Relaxed structures: Ag7In3

Films of Ag7In3 were cut with (100) or (110) faces. Each has the bulk's composition, and bare surfaces. Indices refer to the conventional cell of the ordered crystal (C2/m). On the cubic axes of the simpler crystal in which Ag and In aren't told apart, (100) is of the type {110} and (110) is of the type {511}. The in-plane lattice was held at the bulk's, and all atoms relaxed.

The (100) surface of Ag7In3 (C2/m), 14.6 Å film, relaxed in r2SCAN:
20
Lattice="5.9224 0 0 0 4.2616 0 0 0 26.1882" pbc="T T F"
In 4.268 2.131 6.398
Ag 1.33 2.131 6.569
Ag 5.763 0 7.841
Ag 2.836 0 7.881
In 1.375 2.131 9.384
Ag 4.328 2.131 9.404
Ag 5.829 0 10.808
Ag 2.843 0 10.866
In 4.373 2.131 12.296
Ag 1.342 2.131 12.362
Ag 5.735 0 13.826
In 2.704 0 13.893
Ag 4.235 2.131 15.322
Ag 1.248 2.131 15.38
Ag 2.75 0 16.784
In 5.703 0 16.804
Ag 1.315 2.131 18.347
Ag 4.241 2.131 18.308
Ag 5.748 0 19.619
In 2.809 0 19.79

The (100) surface of Ag7In3 (C2/m), 14.6 Å film, relaxed in PBEsol:
20
Lattice="5.8563 -0.0001 0 -0.0001 4.212 0 0 0 26.1882" pbc="T T F"
In 4.243 2.106 6.488
Ag 1.336 2.106 6.644
Ag 2.818 0 7.944
Ag 5.722 0 7.905
In 1.371 2.106 9.437
Ag 4.293 2.106 9.446
Ag 5.772 0 10.838
Ag 2.826 0 10.894
In 4.335 2.106 12.303
Ag 1.34 2.106 12.37
Ag 5.659 0 13.818
In 2.663 0 13.885
Ag 4.172 2.106 15.294
Ag 1.226 2.106 15.35
Ag 2.706 0 16.742
In 5.628 0 16.751
Ag 4.181 2.106 18.244
Ag 1.277 2.106 18.283
Ag 5.662 0 19.544
In 2.755 0 19.7

The (110) surface of Ag7In3 (C2/m), 8.1 Å film, relaxed in r2SCAN:
20
Lattice="5.9224 0.0026 0 -1.5857 7.6951 0 0 0 20.31" pbc="T T F"
Ag 1.493 0.745 6.695
Ag 4.453 0.805 6.696
In 4.324 3.644 7.068
Ag 1.376 3.506 7.418
In 1.421 6.35 7.842
Ag 4.359 6.367 8.004
In 0.006 1.508 9.008
Ag 2.939 1.633 9.028
Ag -0.067 4.582 9.742
Ag 2.87 4.567 9.713
Ag -0.12 7.288 10.597
Ag 2.816 7.274 10.568
Ag 1.397 2.527 11.282
In 4.329 2.653 11.302
Ag 4.313 5.492 12.306
In 1.328 5.505 12.468
Ag 2.959 0.655 12.892
In 0.011 0.517 13.242
Ag -0.118 3.356 13.614
Ag 2.843 3.416 13.615

The (110) surface of Ag7In3 (C2/m), 8.1 Å film, relaxed in PBEsol:
20
Lattice="5.8563 -0.0001 0 -1.5715 7.6106 0 0 0 20.31" pbc="T T F"
Ag 1.475 0.756 6.718
Ag 4.409 0.808 6.72
In 4.261 3.619 7.103
Ag 1.348 3.489 7.445
In 1.392 6.305 7.898
Ag 4.303 6.312 8.047
In 0.01 1.504 9.011
Ag 2.908 1.616 9.033
Ag 2.829 4.507 9.721
Ag -0.079 4.525 9.753
Ag -0.116 7.216 10.589
Ag 2.793 7.198 10.557
Ag 1.376 2.496 11.277
In 4.274 2.609 11.299
Ag 4.267 5.411 12.263
In 1.321 5.418 12.412
Ag 2.937 0.623 12.865
In 0.024 0.493 13.207
Ag -0.124 3.305 13.59
Ag 2.81 3.356 13.592
